Hexagonal TaTi2 from first principles

This crystal was built from TaCr2 (P63/mmc) by replacing Cr by Ti.

Method
The geometry is from r2SCAN (our DFT code, 500 eV cutoff) under symmetry constraints. Values from the hybrid HSE06 (our DFT code), PBEsol (our DFT code) and the machine-learned potential MACE-MPA-0 follow a separate relaxation.

Computing times, on virtual CPUs of a shared AMD EPYC server
Method | k-points | One run
r2SCAN (our DFT code) | 8×8×4 | 63 s on 1 CPU
r2SCAN (VASP) | 8×8×4 | not given
PBEsol (our DFT code) | 8×8×4 | 37 s on 1 CPU
r2SCAN (our DFT code, second run) | 8×8×4 | 43 s on 1 CPU
HSE06 (our DFT code) | 8×8×4 | 56 s on 8 CPUs
MACE-MPA-0 | n/a | under 1 s on 1 CPU
One run is the wall time to compute the 12-atom cell from scratch, at fixed geometry with those k-points, plus any analysis of its bands, orbitals and charges, which differs between methods.

A machine-learned potential finds that this structure, once disturbed, distorts and gains at least 85 meV per atom. HSE06 tends to make a metal's bands too wide and its moments too large, so a GGA is often nearer to measurement. The density of states is a broadened average over interpolated bands, and can be 20% or more from the value at the Fermi level itself.

Structure
The crystal is hexagonal (P63/mmc). Its primitive cell in fractional coordinates:
a, b, c = 5.295, 5.295, 8.486 Å; α, β, γ = 90°, 90°, 120°
Ti 0 0 0
Ti 0 0 0.5
Ti 0.8259 0.6517 0.25
Ti 0.1741 0.3483 0.75
Ti 0.1741 0.8259 0.75
Ti 0.8259 0.1741 0.25
Ti 0.3483 0.1741 0.25
Ti 0.6517 0.8259 0.75
Ta 0.3333 0.6667 0.0622
Ta 0.6667 0.3333 0.9378
Ta 0.6667 0.3333 0.5622
Ta 0.3333 0.6667 0.4378

Stability
At 0 K, PBEsol finds it unstable, with imaginary vibration at the zone centre (down to 51i cm⁻¹). In r2SCAN it is unstable against its elements.

Properties
Formation energy (eV/atom): r2SCAN gives 0.177, HSE06 gives 0.181, PBEsol gives 0.156, MACE-MPA-0 gives 0.193
Volume per atom (Å³): r2SCAN gives 17.17, HSE06 gives 17.34, PBEsol gives 16.52, MACE-MPA-0 gives 17.23
Density of states within 0.4 eV of E_F (states/eV per atom): r2SCAN gives 1.63, HSE06 gives 0.92, PBEsol gives 1.67

It has no band gap in r2SCAN, and the states at the Fermi level are mainly Ti d. It has none in HSE06 either.